Orthorhombic FeCo3Pd3 from first principles

The starting structure is that of Co (Fm-3m), with 3/7 of the Co replaced by Pd and 1/7 of the Co replaced by Fe in one ordered arrangement.

How was it computed?
VASP relaxed the cell in PBEsol, with PBE PAW potentials (Fe, Co, Pd), a 450 eV cutoff, Gaussian smearing of 0.1 eV. That geometry also served for v2-sregTM (VASP). A copy was also relaxed with the machine-learned potential MACE-MPA-0.

Computing times, on virtual CPUs of a shared Intel Xeon server
Method | k-points | One run
PBEsol (VASP) | 13×13×13 | not given
v2-sregTM (VASP) | 13×13×13 | not given
r2SCAN (VASP) | 13×13×13 | not given
MACE-MPA-0 | n/a | under 1 s on 1 CPU
PBEsol+DMFT (w2dynamics) | 14×14×14 | 25 min on 16 CPUs
One run is the wall time to compute the 7-atom cell from scratch, at fixed geometry with those k-points, plus any analysis of its bands, orbitals and charges, which differs between methods. DMFT's k-points and times are for primitive cells, which can have fewer atoms, and one run covers its bands and all the iterations of its loop.

v2-sregTM is a simplified and regularised form of Tao and Mo's meta-GGA. The density of states is a broadened average over interpolated bands, and can be 20% or more from the value at the Fermi level itself. The spins were started parallel, and another order may lie lower. The k-mesh alone can make changes of about 3% in the density of states, so its trend here is hardly resolved.

What does the calculation predict?
Property | Method and value
Formation energy (eV/atom) | PBEsol gives 0.038, MACE-MPA-0 gives 0.032
Spin moment per atom (μB) | PBEsol gives 1.29, v2-sregTM gives 1.31
Volume per atom (Å³) | PBEsol gives 12.50, MACE-MPA-0 gives 13.28
Bulk modulus (GPa) | MACE-MPA-0 gives 164
Density of states at E_F (states/eV per atom) | PBEsol gives 0.84, v2-sregTM gives 0.68

It has no band gap in PBEsol, and the states at the Fermi level are mainly Co d and Pd d. Dynamical mean-field theory (PBEsol+DMFT in w2dynamics; U = 7.3 eV and J = 0.88 eV on Co d; U = 6.6 eV and J = 0.82 eV on Fe d; U = 5.1 eV and J = 0.7 eV on Pd d) describes the paramagnet at 600 K. Such results depend on U and J. The paramagnet is a bad metal, in which d electrons of Fe and Co scatter too strongly to form quasiparticles, so it has no mass enhancement. It has unscreened d moments of up to 2.6 μB.

What is known of its stability?
At 0 K, MACE-MPA-0 finds no imaginary vibration in a supercell of 56 atoms. In PBEsol it is unstable against its elements.

Where are the atoms?
The crystal is orthorhombic (Imm2). Its primitive cell in POSCAR format:
FeCo3Pd3
1.0
-2.6397 0 0
0 3.5415 0
1.3199 -1.7707 -9.3576
Fe Co Pd
1 3 3
Direct
0.1521 0.1521 0.3042
0.7182 0.7182 0.4363
0.2777 0.2777 0.5554
0.4255 0.4255 0.8511
0.9954 0.9954 0.9908
0.5791 0.5791 0.1582
0.852 0.852 0.7041